Relaxed structures: CeZnIn

Biaxial strain was applied to CeZnIn in the (11-20) plane. Positive strain is tensile. The atoms and the rest of the lattice relaxed, so that the only stress is the imposed one.

CeZnIn (P63/mmc), spin-polarized, unstable to distortion according to a learned potential, relaxed in PBEsol (our DFT code):
{"group": "P6_3/mmc", "cell": {"a": 4.765, "c": 6.85}, "sites": [["Ce", "2a", 0, 0, 0], ["In", "2d", "1/3", "2/3", 0.75], ["Zn", "2c", "1/3", "2/3", 0.25]]}

CeZnIn (P63/mmc), spin-polarized, unstable to distortion according to a learned potential, relaxed in r2SCAN (GPAW) (doubtful):
{"group": "P6_3/mmc", "cell": {"a": 4.716, "c": 7.474}, "sites": [["Ce", "2a", 0, 0, 0], ["In", "2d", "1/3", "2/3", 0.75], ["Zn", "2c", "1/3", "2/3", 0.25]]}

CeZnIn (P63/mmc), spin-polarized, unstable to distortion according to a learned potential, relaxed in HSE06 (our DFT code) (doubtful):
{"group": "P6_3/mmc", "cell": {"a": 4.809, "c": 7.22}, "sites": [["Ce", "2a", 0, 0, 0], ["In", "2d", "1/3", "2/3", 0.75], ["Zn", "2c", "1/3", "2/3", 0.25]]}

CeZnIn (P63/mmc), +0.75% biaxial strain in the (11-20) plane, spin-polarized, relaxed in PBEsol (our DFT code):
{"group": "Cmcm", "cell": {"a": 4.744, "b": 8.315, "c": 6.901}, "sites": [["Ce", "4a", 0, 0, 0], ["In", "4c", 0, 0.3327, 0.75], ["Zn", "4c", 0, 0.3339, 0.25]]}

CeZnIn (P63/mmc), +0.75% biaxial strain in the (11-20) plane, spin-polarized, relaxed in r2SCAN (GPAW) (doubtful):
{"group": "Cmcm", "cell": {"a": 4.699, "b": 8.23, "c": 7.53}, "sites": [["Ce", "4a", 0, 0, 0], ["In", "4c", 0, 0.333, 0.75], ["Zn", "4c", 0, 0.3338, 0.25]]}

CeZnIn (P63/mmc), +1.5% biaxial strain in the (11-20) plane, spin-polarized, relaxed in PBEsol (our DFT code):
{"group": "Cmcm", "cell": {"a": 4.723, "b": 8.377, "c": 6.953}, "sites": [["Ce", "4a", 0, 0, 0], ["In", "4c", 0, 0.3321, 0.75], ["Zn", "4c", 0, 0.3344, 0.25]]}

CeZnIn (P63/mmc), +1.5% biaxial strain in the (11-20) plane, spin-polarized, relaxed in r2SCAN (GPAW) (doubtful):
{"group": "Cmcm", "cell": {"a": 4.682, "b": 8.291, "c": 7.586}, "sites": [["Ce", "4a", 0, 0, 0], ["In", "4c", 0, 0.3326, 0.75], ["Zn", "4c", 0, 0.3343, 0.25]]}

CeZnIn (P63/mmc), +2.25% biaxial strain in the (11-20) plane, spin-polarized, relaxed in PBEsol (our DFT code):
{"group": "Cmcm", "cell": {"a": 4.702, "b": 8.439, "c": 7.004}, "sites": [["Ce", "4a", 0, 0, 0], ["In", "4c", 0, 0.3315, 0.75], ["Zn", "4c", 0, 0.3349, 0.25]]}

CeZnIn (P63/mmc), +2.25% biaxial strain in the (11-20) plane, spin-polarized, relaxed in r2SCAN (GPAW) (doubtful):
{"group": "Cmcm", "cell": {"a": 4.665, "b": 8.353, "c": 7.642}, "sites": [["Ce", "4a", 0, 0, 0], ["In", "4c", 0, 0.3323, 0.75], ["Zn", "4c", 0, 0.3348, 0.25]]}

CeZnIn (P63/mmc), +2.25% biaxial strain in the (11-20) plane, spin-polarized, relaxed in HSE06 (our DFT code) (doubtful):
{"group": "Cmcm", "cell": {"a": 4.799, "b": 8.516, "c": 7.384}, "sites": [["Ce", "4a", 0, 0, 0], ["In", "4c", 0, 0.3325, 0.75], ["Zn", "4c", 0, 0.3337, 0.25]]}

CeZnIn (P63/mmc), +2.25% biaxial strain in the (11-20) plane, other dimensions held, spin-polarized, relaxed in PBEsol (our DFT code):
{"group": "Cmcm", "cell": {"a": 4.765, "b": 8.439, "c": 7.004}, "sites": [["Ce", "4a", 0, 0, 0], ["In", "4c", 0, 0.3322, 0.75], ["Zn", "4c", 0, 0.3342, 0.25]]}

CeZnIn (P63/mmc), +2.25% biaxial strain in the (11-20) plane, other dimensions held, spin-polarized, relaxed in r2SCAN (GPAW) (doubtful):
{"group": "Cmcm", "cell": {"a": 4.716, "b": 8.353, "c": 7.642}, "sites": [["Ce", "4a", 0, 0, 0], ["In", "4c", 0, 0.3327, 0.75], ["Zn", "4c", 0, 0.3342, 0.25]]}

CeZnIn (P63/mmc), +2.25% biaxial strain in the (11-20) plane, other dimensions held, spin-polarized, relaxed in HSE06 (our DFT code) (doubtful):
{"group": "Cmcm", "cell": {"a": 4.808, "b": 8.516, "c": 7.384}, "sites": [["Ce", "4a", 0, 0, 0], ["In", "4c", 0, 0.3325, 0.75], ["Zn", "4c", 0, 0.3337, 0.25]]}
